Computed properties of Pb3HgMgTe5 (R3m)

Pb3HgMgTe5 was derived from Pb3HgZnTe5 (R3m; itself made from PbTe by substitution) by replacing Zn by Mg.

VASP relaxed the cell in PBE, with PBE PAW potentials (Mg, Te, Hg, Pb_d), a 450 eV cutoff, Gaussian smearing of 0.02 eV. A copy was also relaxed with the machine-learned potential PET-OMat-S.

Computing times, on virtual CPUs of a shared server
Method | k-points | One run
PBE (VASP) | 7×7×7 | 4.5 min on 2 CPUs
TPSS (VASP) | 7×7×7 | 17 min on 8 CPUs
PET-OMat-S | n/a | under 1 s on 1 CPU
One run is the wall time to compute the 10-atom cell from scratch, at fixed geometry with those k-points, plus any analysis of its bands, orbitals and charges, which differs between methods.

A machine-learned potential finds that this structure, once disturbed, distorts and gains at least 18 meV per atom.

Trigonal, R3m (No. 160, hexagonal axes), with a = 4.509 Å, c = 55.206 Å
Mg 3a (0, 0, 0.9008)
Te 3a (0, 0, 0.0013), 3a (0, 0, 0.3965), 3a (0, 0, 0.8008), 3a (0, 0, 0.2057), 3a (0, 0, 0.5963)
Hg 3a (0, 0, 0.6987)
Pb 3a (0, 0, 0.0983), 3a (0, 0, 0.5023), 3a (0, 0, 0.2994)

Mg has 6 Te at 3.04 to 3.05 Å; Hg has 6 Te at 3.11 to 3.12 Å.

Method | Formation energy (eV/atom) | Volume per atom (Å³)
PBE | −0.383 | 32.39
PET-OMat-S | −0.390 | 32.43

It has no band gap in PBE.

At 0 K, PET-OMat-S finds a vibration that is very soft or unstable.